KMnHfF7 (Cmcm)

The starting structure is that of RbCdHfF7 (Cmcm), with Cd replaced by Mn, and Rb replaced by K.

Method
VASP relaxed the atoms and the lattice in PBE+U, with PBE PAW potentials (F, K_sv, Mn_pv, Hf_pv), a 520 eV cutoff, Gaussian smearing of 0.05 eV, U = 3.9 eV on Mn d and 4×4×3 k-points along the computed cell's own vectors. r2SCAN was run once at that geometry, with no U, from the same starting spins. The spins are collinear and spin–orbit coupling is left out, so no moment has an orbital part. An atom's moment is the part within a sphere round it, so the atoms' moments needn't add up to the cell's. In a test, such moments on V to Ni lay typically 0.2 to 0.4 μB from measured ordered moments. In a test, a search of spin orders like the one below ended with antiparallel spins for three in four known antiferromagnets, and with parallel ones for seven in eight ferromagnets.

Computing times, on virtual CPUs of a shared Intel Xeon server
Method | k-points | Work | Runs | Total CPU time
PBE+U (VASP) | 4×4×3 | 1 cell of 20 atoms, relaxed | 3 | 54 min
r2SCAN (VASP) | 4×4×3 | 1 cell of 20 atoms, fixed geometry | 1 | 70 min
A total includes any relaxation, mostly from another method's geometry, and further runs for band edges, spin states, other properties or references, whose cells and meshes can differ.

The PBE+U formation energy is against the pure elements, each relaxed by the same method but with no U on Mn. It includes the fitted corrections of Wang et al. (2021) that the Materials Project uses: −0.462 eV for each F and −1.668 eV for each Mn. In a test on known compounds, such values lay typically 0.05 eV per atom from measured enthalpies, and over 0.18 in one case of ten. It doesn't show whether the crystal is stable against other compounds.

Structure
The crystal is orthorhombic, Cmcm (No. 63), with a = 6.729 Å, b = 10.948 Å, c = 8.306 Å. These and the sites are of the conventional cell, and the computed one has 20 atoms.

Element | Site | Position | Spin moment in PBE+U (μB) | Spin moment in r2SCAN (μB)
F | 8g | 0.2007, 0.1411, 1/4 | 0.01 | 0.02
F | 4c | 0, 0.5064, 1/4 | 0.02 | 0.02
F | 8f | 0, 0.7012, 0.0077 | 0.02 | 0.02
F | 8g | 0.3199, 0.3494, 1/4 | 0.02 | 0.02
K | 4a | 0, 0, 0 | 0.00 | 0.00
Mn | 4c | 0, 0.3086, 1/4 | 4.69 | 4.65
Hf | 4c | 0, 0.6923, 1/4 | 0.02 | 0.02

Results
Property | Method and value
Net spin moment of the 20-atom cell | PBE+U gives 10.00 μB, r2SCAN gives 10.00 μB
Formation energy | PBE+U gives −3.659 eV/atom
Volume | PBE+U gives 15.30 Å³ per atom

In PBE+U the state given has parallel spins, and a gap at the computed k-points. Its spins started with sizes of 5 μB on Mn. The crystal was first relaxed from a start with parallel spins, and one other pattern of signs was then tried at that geometry. The first state is the one given. The other had antiparallel spins that cancel, and lay within 1 meV per atom of Mn of it, above or below. So small a difference leaves the true order open. The relaxation kept the symmetry of the atoms and their starting spins. Any distortions of under 0.02 Å were then averaged out.